Relaxed structures: BiGaSe2Te

In BiGaSe2Te, every Ga atom was replaced by Al, Sc, As or In. Each began in the structure of BiGaSe2Te, and the atoms and the lattice relaxed within its symmetry.

BiScSe2Te (R3m), held on the lattice of BiGaSe2Te, relaxed in PBE+D3(BJ) (VASP):
{"group": "R3m", "cell": {"a": 4.047, "c": 28.125}, "sites": [["Bi", "3a", 0, 0, 0.3938], ["Sc", "3a", 0, 0, 0.599], ["Se", "3a", 0, 0, 0.7831], ["Se", "3a", 0, 0, 0.9868], ["Te", "3a", 0, 0, 0.2082]]}
